Relaxed structures: Ba2UCuO6

In Ba2UCuO6, one O atom in 18 (4-fold site) was replaced by H, F or S. All runs used one cell of 30 atoms, in which the atoms and the lattice relaxed.

Ba2UCuO6 (I4/m), spin-polarized, relaxed in PBEsol:
{"group": "I4/m", "cell": {"a": 5.697, "c": 8.963}, "sites": [["Ba", "4d", 0, 0.5, 0.25], ["Cu", "2a", 0, 0, 0], ["O", "4e", 0, 0, 0.2739], ["O", "8h", 0.2122, 0.2717, 0], ["U", "2b", 0, 0, 0.5]]}

Ba2UCuO6 (I4/m), spin-polarized, relaxed in r2SCAN:
{"group": "I4/m", "cell": {"a": 5.754, "c": 8.981}, "sites": [["Ba", "4d", 0, 0.5, 0.25], ["Cu", "2a", 0, 0, 0], ["O", "4e", 0, 0, 0.2744], ["O", "8h", 0.2201, 0.2643, 0], ["U", "2b", 0, 0, 0.5]]}

H substituting for O (4-fold site) in Ba2UCuO6 (I4/m), 1 in 18, spin-polarized, relaxed in PBEsol:
30
Lattice="-0.0251 5.7181 0 5.7243 -0.0251 0 2.8747 -2.8716 -13.4114" pbc="T T T"
O 5.662 -0.102 -11.403
Ba 2.822 0.042 -11.097
Ba 5.728 2.807 -11.115
O 2.881 2.905 -10.98
O 4.159 1.224 -8.957
O 6.954 1.552 -8.989
O 4.544 -1.573 -8.91
O 7.328 -1.226 -8.931
Cu 5.739 -0.008 -8.907
U 2.873 2.876 -8.936
O 2.86 2.855 -6.901
Ba 2.888 0.009 -6.7
Ba 5.737 2.856 -6.711
O 5.735 -0.017 -6.511
U 5.747 0.004 -4.476
O 1.669 1.299 -4.501
O 4.453 1.646 -4.481
Cu 2.864 2.864 -4.504
O 1.285 4.096 -4.454
O 4.08 4.423 -4.422
O 5.755 0.033 -2.431
Ba 2.878 -0.039 -2.296
Ba 5.671 2.888 -2.314
O 2.788 2.77 -2.008
Cu 0.021 0.041 0
O 4.039 1.178 0
H 1.055 1.379 0
U 2.85 2.829 0
O 4.506 4.076 0
O 1.563 4.4 0

H substituting for O (4-fold site) in Ba2UCuO6 (I4/m), 1 in 18, spin-polarized, relaxed in r2SCAN:
30
Lattice="-0.0325 5.7723 0 5.7813 -0.0325 0 2.9069 -2.9024 -13.4639" pbc="T T T"
O 5.72 -0.108 -11.439
Ba 5.789 2.826 -11.163
Ba 2.855 0.039 -11.15
O 2.907 2.923 -11.004
O 7.343 -1.305 -8.964
Cu 5.794 -0.017 -8.957
O 4.253 1.284 -8.983
O 7.072 1.499 -9.019
U 2.896 2.899 -8.968
O 4.533 -1.533 -8.936
O 2.882 2.879 -6.939
Ba 2.912 0.005 -6.726
Ba 5.787 2.875 -6.738
O 5.789 -0.024 -6.525
U 5.803 -0.004 -4.496
O 1.626 1.369 -4.528
O 4.436 1.598 -4.5
Cu 2.887 2.886 -4.507
O 1.347 4.187 -4.481
O 4.165 4.401 -4.445
O 5.814 0.021 -2.46
Ba 2.914 -0.044 -2.301
Ba 5.729 2.909 -2.314
O 2.813 2.794 -2.025
Cu 0.034 0.055 0
O 4.065 1.207 0
H 1.078 1.388 0
U 2.881 2.857 0
O 4.534 4.121 0
O 1.582 4.411 0

F substituting for O (4-fold site) in Ba2UCuO6 (I4/m), 1 in 18, spin-polarized, relaxed in PBEsol:
30
Lattice="0.0564 5.7637 0 5.7473 0.0564 0 2.8455 -2.8537 -13.3263" pbc="T T T"
O 5.734 0.023 -11.317
Ba 2.852 0.061 -10.984
Ba 5.785 2.923 -11.036
O 2.928 2.959 -10.92
O 4.487 -1.507 -8.863
O 7.303 -1.147 -8.866
O 4.227 1.302 -8.888
O 7.048 1.652 -8.911
U 2.921 2.934 -8.876
Cu 5.761 0.072 -8.843
O 2.914 2.92 -6.847
Ba 2.895 0.049 -6.669
Ba 5.797 2.959 -6.658
O 5.759 0.066 -6.479
U 5.767 0.081 -4.45
O 1.642 1.346 -4.464
O 4.457 1.707 -4.46
Cu 2.916 2.926 -4.483
O 1.382 4.156 -4.439
O 4.203 4.505 -4.416
O 5.774 0.105 -2.406
Ba 2.883 0.013 -2.291
Ba 5.754 2.971 -2.342
O 2.889 2.876 -2.009
O 3.994 1.157 0
F 1.006 1.684 0
U 2.921 2.907 0
O 4.672 4.014 0
O 1.751 4.595 0
Cu 5.679 5.66 0

F substituting for O (4-fold site) in Ba2UCuO6 (I4/m), 1 in 18, spin-polarized, relaxed in r2SCAN:
30
Lattice="0.0474 5.8128 0 5.8079 0.0473 0 2.8803 -2.8827 -13.379" pbc="T T T"
O 5.792 0.017 -11.363
Ba 5.844 2.941 -11.072
Ba 2.887 0.054 -11.036
O 2.956 2.973 -10.952
O 4.483 -1.475 -8.895
O 7.327 -1.23 -8.905
Cu 5.82 0.062 -8.886
O 4.32 1.363 -8.919
O 7.168 1.6 -8.942
U 2.946 2.953 -8.91
O 2.937 2.94 -6.882
Ba 2.922 0.043 -6.692
Ba 5.85 2.973 -6.688
O 5.818 0.057 -6.497
U 5.826 0.07 -4.469
O 1.603 1.408 -4.484
O 4.447 1.653 -4.474
Cu 2.94 2.945 -4.493
O 1.44 4.245 -4.46
O 4.288 4.483 -4.437
O 5.836 0.091 -2.427
Ba 2.916 0.011 -2.307
Ba 5.815 2.984 -2.343
O 2.912 2.899 -2.016
O 4.035 1.197 0
F 1.029 1.665 0
U 2.953 2.935 0
O 4.705 4.066 0
O 1.772 4.608 0
Cu 5.734 5.709 0

S substituting for O (4-fold site) in Ba2UCuO6 (I4/m), 1 in 18, spin-polarized, relaxed in PBEsol:
30
Lattice="0.1233 5.8273 0 5.7507 0.1238 0 2.8137 -2.8517 -13.5579" pbc="T T T"
O 5.909 0.14 -11.541
Ba 5.788 3.038 -11.285
Ba 2.877 0.132 -10.996
O 2.877 2.933 -10.975
O 4.398 -1.416 -9.03
O 4.285 1.408 -8.966
U 2.925 3.009 -8.972
O 7.214 -1.088 -8.949
Cu 5.747 0.155 -8.944
O 7.09 1.733 -8.929
O 2.949 3.027 -6.96
Ba 2.863 0.098 -6.774
Ba 5.8 3.074 -6.784
O 5.763 0.175 -6.598
U 5.739 0.157 -4.586
O 4.401 1.764 -4.609
Cu 2.934 3.007 -4.614
O 1.471 4.26 -4.592
O 4.276 4.584 -4.629
O 1.584 1.436 -4.528
O 5.691 0.081 -2.583
Ba 5.814 3.107 -2.562
Ba 2.851 0.063 -2.273
O 3.096 2.992 -2.017
O 4.01 1.078 0
S 0.973 1.614 0
U 3.104 2.97 0
O 4.767 4.164 0
O 1.811 4.612 0
Cu 5.801 5.712 0

S substituting for O (4-fold site) in Ba2UCuO6 (I4/m), 1 in 18, spin-polarized, relaxed in r2SCAN:
30
Lattice="0.124 5.8735 0 5.8193 0.124 0 2.8477 -2.8747 -13.5994" pbc="T T T"
O 5.976 0.15 -11.57
Ba 5.861 3.067 -11.313
Ba 2.914 0.133 -11.053
O 2.908 2.961 -10.988
O 4.402 -1.375 -9.043
O 7.242 -1.155 -8.977
Cu 5.817 0.154 -8.986
O 4.393 1.469 -9.002
U 2.96 3.029 -8.997
O 7.225 1.687 -8.947
O 2.984 3.045 -6.994
Ba 2.9 0.094 -6.789
Ba 5.871 3.093 -6.81
O 5.832 0.17 -6.606
O 4.378 4.562 -4.652
U 5.807 0.155 -4.602
O 1.555 1.5 -4.556
O 4.395 1.719 -4.622
Cu 2.969 3.028 -4.613
O 1.545 4.343 -4.597
O 5.756 0.087 -2.611
Ba 5.886 3.132 -2.547
Ba 2.889 0.069 -2.286
O 3.128 3.025 -2.029
O 4.073 1.122 0
S 1.017 1.603 0
U 3.138 3.005 0
O 4.807 4.216 0
O 1.812 4.612 0
Cu 5.854 5.763 0
